Relaxed structures: Ta2NbW8

In Ta2NbW8 at 6 GPa, every Ta atom was replaced by Zr or Mo. Each began in the structure of Ta2NbW8, and the atoms and the lattice relaxed at 6 GPa within its symmetry.

Ta2NbW8 (C2/m), at 6 GPa, relaxed in optPBE-vdW (VASP):
{"group": "C2/m", "cell": {"a": 16.321, "b": 3.191, "c": 7.163, "beta": 105.33}, "sites": [["Nb", "2a", 0, 0, 0], ["Ta", "4i", 0.227, 0.5, 0.64], ["W", "4i", 0.0457, 0.5, 0.7243], ["W", "4i", 0.0896, 0, 0.4531], ["W", "4i", 0.1358, 0.5, 0.1811], ["W", "4i", 0.1809, 0, 0.9117]]}

Zr2NbW8 (C2/m), at 6 GPa, relaxed in r2SCAN (VASP):
{"group": "C2/m", "cell": {"a": 16.428, "b": 3.191, "c": 7.217, "beta": 105.37}, "sites": [["Nb", "2a", 0, 0, 0], ["W", "4i", 0.0454, 0.5, 0.7225], ["W", "4i", 0.0858, 0, 0.4474], ["W", "4i", 0.1324, 0.5, 0.1761], ["W", "4i", 0.1794, 0, 0.9167], ["Zr", "4i", 0.226, 0.5, 0.6425]]}

Zr2NbW8 (C2/m), at 6 GPa, relaxed in PBEsol (GPAW):
{"group": "C2/m", "cell": {"a": 16.309, "b": 3.167, "c": 7.155, "beta": 105.27}, "sites": [["Nb", "2a", 0, 0, 0], ["W", "4i", 0.0453, 0.5, 0.7231], ["W", "4i", 0.0863, 0, 0.4482], ["W", "4i", 0.1327, 0.5, 0.1763], ["W", "4i", 0.1796, 0, 0.9155], ["Zr", "4i", 0.2261, 0.5, 0.6419]]}

Zr2NbW8 (C2/m), at 6 GPa, relaxed in optPBE-vdW (VASP):
{"group": "C2/m", "cell": {"a": 16.511, "b": 3.207, "c": 7.249, "beta": 105.34}, "sites": [["Nb", "2a", 0, 0, 0], ["W", "4i", 0.0454, 0.5, 0.7228], ["W", "4i", 0.0861, 0, 0.4477], ["W", "4i", 0.1326, 0.5, 0.1766], ["W", "4i", 0.1794, 0, 0.9165], ["Zr", "4i", 0.2259, 0.5, 0.6425]]}

Mo2NbW8 (C2/m), at 6 GPa, relaxed in r2SCAN (VASP):
{"group": "C2/m", "cell": {"a": 16.113, "b": 3.156, "c": 7.068, "beta": 105.27}, "sites": [["Mo", "4i", 0.2279, 0.5, 0.6366], ["Nb", "2a", 0, 0, 0], ["W", "4i", 0.0461, 0.5, 0.7249], ["W", "4i", 0.0914, 0, 0.4563], ["W", "4i", 0.1381, 0.5, 0.1842], ["W", "4i", 0.1823, 0, 0.9088]]}

Mo2NbW8 (C2/m), at 6 GPa, relaxed in PBEsol (GPAW):
{"group": "C2/m", "cell": {"a": 16.011, "b": 3.136, "c": 7.021, "beta": 105.25}, "sites": [["Mo", "4i", 0.228, 0.5, 0.6367], ["Nb", "2a", 0, 0, 0], ["W", "4i", 0.046, 0.5, 0.7252], ["W", "4i", 0.0915, 0, 0.4564], ["W", "4i", 0.1379, 0.5, 0.184], ["W", "4i", 0.1823, 0, 0.9088]]}

Mo2NbW8 (C2/m), at 6 GPa, relaxed in optPBE-vdW (VASP):
{"group": "C2/m", "cell": {"a": 16.194, "b": 3.173, "c": 7.103, "beta": 105.26}, "sites": [["Mo", "4i", 0.2279, 0.5, 0.6366], ["Nb", "2a", 0, 0, 0], ["W", "4i", 0.0461, 0.5, 0.725], ["W", "4i", 0.0915, 0, 0.4562], ["W", "4i", 0.138, 0.5, 0.184], ["W", "4i", 0.1822, 0, 0.9089]]}
